Relaxed structures: NaAgF2

In NaAgF2, one Na atom in 8 was replaced by K or Cd. All runs used one cell of 32 atoms, in which the atoms and the lattice relaxed.

NaAgF2 (P63/mmc), relaxed in N12 (VASP):
{"group": "P6_3/mmc", "cell": {"a": 3.246, "c": 11.597}, "sites": [["Ag", "2d", "1/3", "2/3", 0.75], ["F", "4f", "1/3", "2/3", 0.1114], ["Na", "2a", 0, 0, 0]]}

NaAgF2 (P63/mmc), relaxed in PBEsol+D3(BJ) (SIESTA):
{"group": "P6_3/mmc", "cell": {"a": 3.18, "c": 11.569}, "sites": [["Ag", "2c", "1/3", "2/3", 0.25], ["F", "4f", "1/3", "2/3", 0.6106], ["Na", "2a", 0, 0, 0]]}

K substituting for Na in NaAgF2 (P63/mmc), 1 in 8, relaxed in r2SCAN (VASP):
{"group": "P-3m1", "cell": {"a": 6.546, "c": 11.701}, "sites": [["Ag", "2d", "1/3", "2/3", 0.7392], ["Ag", "6i", 0.1668, 0.3336, 0.2524], ["F", "2d", "1/3", "2/3", 0.1103], ["F", "2d", "1/3", "2/3", 0.3905], ["F", "6i", 0.1647, 0.3293, 0.6078], ["F", "6i", 0.1785, 0.357, 0.8802], ["K", "1a", 0, 0, 0], ["Na", "1b", 0, 0, 0.5], ["Na", "3e", 0, 0.5, 0], ["Na", "3f", 0, 0.5, 0.5]]}

K substituting for Na in NaAgF2 (P63/mmc), 1 in 8, relaxed in PBEsol (VASP):
{"group": "P-3m1", "cell": {"a": 6.543, "c": 11.717}, "sites": [["Ag", "2d", "1/3", "2/3", 0.7403], ["Ag", "6i", 0.1667, 0.3334, 0.2523], ["F", "2d", "1/3", "2/3", 0.1117], ["F", "2d", "1/3", "2/3", 0.3886], ["F", "6i", 0.1648, 0.3297, 0.6096], ["F", "6i", 0.1774, 0.3548, 0.8793], ["K", "1a", 0, 0, 0], ["Na", "1b", 0, 0, 0.5], ["Na", "3e", 0, 0.5, 0], ["Na", "3f", 0, 0.5, 0.5]]}

K substituting for Na in NaAgF2 (P63/mmc), 1 in 8, relaxed in PBEsol+D3(BJ) (SIESTA):
{"group": "P-3m1", "cell": {"a": 6.445, "c": 11.593}, "sites": [["Ag", "2d", "1/3", "2/3", 0.7394], ["Ag", "6i", 0.1665, 0.3329, 0.252], ["F", "2d", "1/3", "2/3", 0.1112], ["F", "2d", "1/3", "2/3", 0.3896], ["F", "6i", 0.1646, 0.3292, 0.6084], ["F", "6i", 0.1778, 0.3557, 0.8805], ["K", "1a", 0, 0, 0], ["Na", "1b", 0, 0, 0.5], ["Na", "3e", 0, 0.5, 0], ["Na", "3f", 0, 0.5, 0.5]]}

Cd substituting for Na in NaAgF2 (P63/mmc), 1 in 8, relaxed in r2SCAN (VASP) (doubtful: two programs disagree under PBEsol):
{"group": "P-3m1", "cell": {"a": 6.499, "c": 11.777}, "sites": [["Ag", "2d", "1/3", "2/3", 0.7462], ["Ag", "6i", 0.17, 0.34, 0.2542], ["Cd", "1a", 0, 0, 0], ["F", "2d", "1/3", "2/3", 0.1081], ["F", "2d", "1/3", "2/3", 0.3945], ["F", "6i", 0.1661, 0.3322, 0.6098], ["F", "6i", 0.1667, 0.3333, 0.8938], ["Na", "1b", 0, 0, 0.5], ["Na", "3e", 0, 0.5, 0], ["Na", "3f", 0, 0.5, 0.5]]}

Cd substituting for Na in NaAgF2 (P63/mmc), 1 in 8, relaxed in PBEsol (VASP) (doubtful: two programs disagree under PBEsol):
{"group": "P-3m1", "cell": {"a": 6.493, "c": 11.779}, "sites": [["Ag", "2d", "1/3", "2/3", 0.7465], ["Ag", "6i", 0.1716, 0.3432, 0.2537], ["Cd", "1a", 0, 0, 0], ["F", "2d", "1/3", "2/3", 0.1089], ["F", "2d", "1/3", "2/3", 0.3942], ["F", "6i", 0.1654, 0.3309, 0.8922], ["F", "6i", 0.1658, 0.3316, 0.6123], ["Na", "1b", 0, 0, 0.5], ["Na", "3e", 0, 0.5, 0], ["Na", "3f", 0, 0.5, 0.5]]}

Cd substituting for Na in NaAgF2 (P63/mmc), 1 in 8, relaxed in N12 (VASP):
{"group": "P-3m1", "cell": {"a": 6.528, "c": 11.737}, "sites": [["Ag", "2d", "1/3", "2/3", 0.7463], ["Ag", "6i", 0.1709, 0.3417, 0.2544], ["Cd", "1a", 0, 0, 0], ["F", "2d", "1/3", "2/3", 0.1092], ["F", "2d", "1/3", "2/3", 0.3942], ["F", "6i", 0.1649, 0.3299, 0.8938], ["F", "6i", 0.166, 0.332, 0.6114], ["Na", "1b", 0, 0, 0.5], ["Na", "3e", 0, 0.5, 0], ["Na", "3f", 0, 0.5, 0.5]]}

Cd substituting for Na in NaAgF2 (P63/mmc), 1 in 8, relaxed in PBEsol+D3(BJ) (SIESTA):
{"group": "P-3m1", "cell": {"a": 6.407, "c": 11.623}, "sites": [["Ag", "2d", "1/3", "2/3", 0.7458], ["Ag", "6i", 0.1694, 0.3388, 0.2528], ["Cd", "1a", 0, 0, 0], ["F", "2d", "1/3", "2/3", 0.1085], ["F", "2d", "1/3", "2/3", 0.3928], ["F", "6i", 0.1659, 0.3317, 0.6107], ["F", "6i", 0.1675, 0.3351, 0.8922], ["Na", "1b", 0, 0, 0.5], ["Na", "3e", 0, 0.5, 0], ["Na", "3f", 0, 0.5, 0.5]]}
